Relaxed structures: Hf2CN

Films of Hf2CN with (100) faces were cut to different thicknesses. Each has the bulk's composition, and bare surfaces. Indices refer to the conventional cell of the ordered crystal (P4/nmm). On the cubic axes of the simpler crystal in which C and N aren't told apart, (100) is of the type {110}. The in-plane lattice was held at the bulk's, and all atoms relaxed.

Hf2CN (P4/nmm), relaxed in r2SCAN:
{"group": "P4/nmm", "origin": 2, "cell": {"a": 3.237, "c": 9.21}, "sites": [["C", "2c", 0.25, 0.25, 0.3709], ["Hf", "2c", 0.25, 0.25, 0.1312], ["Hf", "2c", 0.25, 0.25, 0.6215], ["N", "2c", 0.25, 0.25, 0.8801]]}

Hf2CN (P4/nmm), relaxed in PBEsol:
{"group": "P4/nmm", "origin": 2, "cell": {"a": 3.217, "c": 9.151}, "sites": [["C", "2c", 0.25, 0.25, 0.3715], ["Hf", "2c", 0.25, 0.25, 0.1302], ["Hf", "2c", 0.25, 0.25, 0.6223], ["N", "2c", 0.25, 0.25, 0.8794]]}

The (100) surface of Hf2CN (P4/nmm), 4.8 Å film, relaxed in r2SCAN:
12
Lattice="3.2366 0 0 0 9.2102 0 0 0 16.2174" pbc="T T F"
C 1.618 5.788 6.505
N 1.618 1.121 6.6
Hf 1.618 3.434 6.59
Hf 1.618 8.068 6.593
Hf 0 1.151 8.109
C 0 3.432 8.109
Hf 0 5.755 8.109
N 0 8.07 8.109
N 1.618 1.121 9.618
Hf 1.618 3.434 9.627
Hf 1.618 8.068 9.625
C 1.618 5.788 9.713

The (100) surface of Hf2CN (P4/nmm), 4.8 Å film, relaxed in PBEsol:
12
Lattice="3.2174 0 0 0 9.1506 0 0 0 16.2174" pbc="T T F"
C 1.609 5.744 6.509
N 1.609 1.121 6.59
Hf 1.609 3.397 6.597
Hf 1.609 8.031 6.606
Hf 0 1.141 8.109
C 0 3.41 8.109
Hf 0 5.717 8.109
N 0 8.017 8.109
N 1.609 1.121 9.627
Hf 1.609 3.397 9.621
Hf 1.609 8.031 9.611
C 1.609 5.744 9.708

The (100) surface of Hf2CN (P4/nmm), 6.4 Å film, relaxed in r2SCAN:
16
Lattice="3.2366 0 0 0 9.2102 0 0 0 17.8261" pbc="T T F"
N 1.618 0.999 6.605
Hf 1.618 3.592 6.558
C 1.618 5.791 6.564
Hf 1.618 8.014 6.718
Hf 0 1.202 7.922
C 0 3.457 7.972
Hf 0 5.758 8.068
N 0 8.085 8.089
N 1.618 1.125 9.737
Hf 1.618 3.452 9.758
C 1.618 5.753 9.854
Hf 1.618 8.009 9.905
Hf 0 1.196 11.108
N 0 8.212 11.221
C 0 3.419 11.262
Hf 0 5.618 11.268

The (100) surface of Hf2CN (P4/nmm), 6.4 Å film, relaxed in PBEsol:
16
Lattice="3.2174 0 0 0 9.1506 0 0 0 17.8261" pbc="T T F"
C 1.609 5.752 6.549
N 1.609 1.123 6.606
Hf 1.609 3.446 6.612
Hf 1.609 7.987 6.69
Hf 0 1.15 7.997
C 0 3.42 8.025
Hf 0 5.716 8.027
N 0 8.023 8.075
N 1.609 1.128 9.751
Hf 1.609 3.434 9.799
C 1.609 5.73 9.801
Hf 1.609 8.001 9.829
Hf 0 1.164 11.136
Hf 0 5.704 11.214
N 0 8.028 11.22
C 0 3.398 11.277

The (100) surface of Hf2CN (P4/nmm), 8.0 Å film, relaxed in r2SCAN:
20
Lattice="3.2366 0 0 0 9.2102 0 0 0 19.4348" pbc="T T F"
C 1.618 5.799 6.507
N 1.618 1.108 6.636
Hf 1.618 3.511 6.575
Hf 1.618 7.987 6.652
Hf 0 1.18 7.989
C 0 3.438 8.019
Hf 0 5.735 8.082
N 0 8.079 8.069
N 1.618 1.111 9.717
Hf 1.618 3.439 9.717
C 1.618 5.792 9.717
Hf 1.618 8.056 9.717
Hf 0 1.18 11.446
C 0 3.438 11.415
Hf 0 5.735 11.352
N 0 8.079 11.366
N 1.618 1.108 12.799
Hf 1.618 7.987 12.783
Hf 1.618 3.511 12.86
C 1.618 5.799 12.928

The (100) surface of Hf2CN (P4/nmm), 8.0 Å film, relaxed in PBEsol:
20
Lattice="3.2174 0 0 0 9.1506 0 0 0 19.4348" pbc="T T F"
C 1.609 5.759 6.51
N 1.609 1.117 6.638
Hf 1.609 3.461 6.593
Hf 1.609 7.954 6.672
Hf 0 1.167 8.016
C 0 3.416 8.038
Hf 0 5.699 8.09
N 0 8.024 8.082
N 1.609 1.111 9.717
Hf 1.609 3.412 9.717
C 1.609 5.747 9.717
Hf 1.609 8.011 9.717
Hf 0 5.699 11.345
Hf 0 1.167 11.419
C 0 3.416 11.397
N 0 8.024 11.353
N 1.609 1.117 12.797
Hf 1.609 3.461 12.842
Hf 1.609 7.954 12.762
C 1.609 5.759 12.924

The (100) surface of Hf2CN (P4/nmm), 9.7 Å film, relaxed in r2SCAN:
24
Lattice="3.2366 0 0 0 9.2102 0 0 0 21.0435" pbc="T T F"
C 1.618 5.792 6.511
N 1.618 1.159 6.626
Hf 1.618 3.5 6.57
Hf 1.618 7.975 6.583
Hf 0 1.158 7.96
C 0 3.439 8.009
Hf 0 5.745 8.05
N 0 8.078 8.111
N 1.618 1.111 9.719
Hf 1.618 3.46 9.738
C 1.618 5.794 9.738
Hf 1.618 8.04 9.712
Hf 0 1.17 11.331
C 0 3.416 11.305
Hf 0 5.75 11.305
N 0 8.099 11.324
N 1.618 1.132 12.932
Hf 1.618 3.465 12.994
C 1.618 5.771 13.034
Hf 1.618 8.052 13.083
N 0 8.051 14.418
Hf 0 1.236 14.46
C 0 3.418 14.533
Hf 0 5.71 14.474

The (100) surface of Hf2CN (P4/nmm), 9.7 Å film, relaxed in PBEsol:
24
Lattice="3.2174 0 0 0 9.1506 0 0 0 21.0435" pbc="T T F"
C 1.609 5.756 6.521
N 1.609 1.138 6.637
Hf 1.609 3.456 6.586
Hf 1.609 7.952 6.644
Hf 0 1.152 8.006
C 0 3.417 8.033
Hf 0 5.705 8.063
N 0 8.021 8.113
N 1.609 1.111 9.723
Hf 1.609 3.433 9.74
C 1.609 5.749 9.733
Hf 1.609 7.991 9.718
Hf 0 1.16 11.326
C 0 3.401 11.311
Hf 0 5.718 11.303
N 0 8.039 11.321
N 1.609 1.13 12.93
Hf 1.609 3.446 12.981
C 1.609 5.734 13.01
Hf 1.609 7.999 13.037
Hf 0 1.198 14.4
N 0 8.013 14.406
C 0 3.395 14.522
Hf 0 5.695 14.457
